Relaxed structures: Ce3Ni2B2N3

Biaxial strain was applied to Ce3Ni2B2N3 in the (001) plane. Positive strain is tensile. The atoms and the rest of the lattice relaxed, so that the only stress is the imposed one.

Ce3Ni2B2N3 (I4/mmm), relaxed in r2SCAN:
{"group": "I4/mmm", "cell": {"a": 3.563, "c": 20.198}, "sites": [["B", "4e", 0, 0, 0.1917], ["Ce", "2a", 0, 0, 0], ["Ce", "4e", 0, 0, 0.3727], ["N", "2b", 0, 0, 0.5], ["N", "4e", 0, 0, 0.119], ["Ni", "4d", 0, 0.5, 0.25]]}

Ce3Ni2B2N3 (I4/mmm), relaxed in PBEsol:
{"group": "I4/mmm", "cell": {"a": 3.534, "c": 20.039}, "sites": [["B", "4e", 0, 0, 0.1921], ["Ce", "2a", 0, 0, 0], ["Ce", "4e", 0, 0, 0.3734], ["N", "2b", 0, 0, 0.5], ["N", "4e", 0, 0, 0.1189], ["Ni", "4d", 0, 0.5, 0.25]]}

Ce3Ni2B2N3 (I4/mmm), -1% biaxial strain in the (001) plane, relaxed in r2SCAN:
{"group": "I4/mmm", "cell": {"a": 3.528, "c": 20.328}, "sites": [["B", "4e", 0, 0, 0.1915], ["Ce", "2a", 0, 0, 0], ["Ce", "4e", 0, 0, 0.3728], ["N", "2b", 0, 0, 0.5], ["N", "4e", 0, 0, 0.119], ["Ni", "4d", 0, 0.5, 0.25]]}

Ce3Ni2B2N3 (I4/mmm), -1% biaxial strain in the (001) plane, relaxed in PBEsol:
{"group": "I4/mmm", "cell": {"a": 3.499, "c": 20.172}, "sites": [["B", "4e", 0, 0, 0.1918], ["Ce", "2a", 0, 0, 0], ["Ce", "4e", 0, 0, 0.3736], ["N", "2b", 0, 0, 0.5], ["N", "4e", 0, 0, 0.1188], ["Ni", "4d", 0, 0.5, 0.25]]}

Ce3Ni2B2N3 (I4/mmm), -0.5% biaxial strain in the (001) plane, relaxed in r2SCAN:
{"group": "I4/mmm", "cell": {"a": 3.546, "c": 20.263}, "sites": [["B", "4e", 0, 0, 0.1916], ["Ce", "2a", 0, 0, 0], ["Ce", "4e", 0, 0, 0.3727], ["N", "2b", 0, 0, 0.5], ["N", "4e", 0, 0, 0.119], ["Ni", "4d", 0, 0.5, 0.25]]}

Ce3Ni2B2N3 (I4/mmm), -0.5% biaxial strain in the (001) plane, relaxed in PBEsol:
{"group": "I4/mmm", "cell": {"a": 3.516, "c": 20.107}, "sites": [["B", "4e", 0, 0, 0.1919], ["Ce", "2a", 0, 0, 0], ["Ce", "4e", 0, 0, 0.3735], ["N", "2b", 0, 0, 0.5], ["N", "4e", 0, 0, 0.1189], ["Ni", "4d", 0, 0.5, 0.25]]}

Ce3Ni2B2N3 (I4/mmm), +0.5% biaxial strain in the (001) plane, relaxed in r2SCAN:
{"group": "I4/mmm", "cell": {"a": 3.581, "c": 20.13}, "sites": [["B", "4e", 0, 0, 0.1919], ["Ce", "2a", 0, 0, 0], ["Ce", "4e", 0, 0, 0.3726], ["N", "2b", 0, 0, 0.5], ["N", "4e", 0, 0, 0.119], ["Ni", "4d", 0, 0.5, 0.25]]}

Ce3Ni2B2N3 (I4/mmm), +0.5% biaxial strain in the (001) plane, relaxed in PBEsol:
{"group": "I4/mmm", "cell": {"a": 3.552, "c": 19.969}, "sites": [["B", "4e", 0, 0, 0.1923], ["Ce", "2a", 0, 0, 0], ["Ce", "4e", 0, 0, 0.3734], ["N", "2b", 0, 0, 0.5], ["N", "4e", 0, 0, 0.119], ["Ni", "4d", 0, 0.5, 0.25]]}

Ce3Ni2B2N3 (I4/mmm), +1% biaxial strain in the (001) plane, relaxed in r2SCAN:
{"group": "I4/mmm", "cell": {"a": 3.599, "c": 20.06}, "sites": [["B", "4e", 0, 0, 0.192], ["Ce", "2a", 0, 0, 0], ["Ce", "4e", 0, 0, 0.3726], ["N", "2b", 0, 0, 0.5], ["N", "4e", 0, 0, 0.1191], ["Ni", "4d", 0, 0.5, 0.25]]}

Ce3Ni2B2N3 (I4/mmm), +1% biaxial strain in the (001) plane, relaxed in PBEsol:
{"group": "I4/mmm", "cell": {"a": 3.57, "c": 19.896}, "sites": [["B", "4e", 0, 0, 0.1926], ["Ce", "2a", 0, 0, 0], ["Ce", "4e", 0, 0, 0.3732], ["N", "2b", 0, 0, 0.5], ["N", "4e", 0, 0, 0.1191], ["Ni", "4d", 0, 0.5, 0.25]]}

Ce3Ni2B2N3 (I4/mmm), +1% biaxial strain in the (001) plane, other dimensions held, relaxed in r2SCAN:
{"group": "I4/mmm", "cell": {"a": 3.599, "c": 20.198}, "sites": [["B", "4e", 0, 0, 0.1918], ["Ce", "2a", 0, 0, 0], ["Ce", "4e", 0, 0, 0.3726], ["N", "2b", 0, 0, 0.5], ["N", "4e", 0, 0, 0.1192], ["Ni", "4d", 0, 0.5, 0.25]]}

Ce3Ni2B2N3 (I4/mmm), +1% biaxial strain in the (001) plane, other dimensions held, relaxed in PBEsol:
{"group": "I4/mmm", "cell": {"a": 3.57, "c": 20.039}, "sites": [["B", "4e", 0, 0, 0.1923], ["Ce", "2a", 0, 0, 0], ["Ce", "4e", 0, 0, 0.3733], ["N", "2b", 0, 0, 0.5], ["N", "4e", 0, 0, 0.1191], ["Ni", "4d", 0, 0.5, 0.25]]}
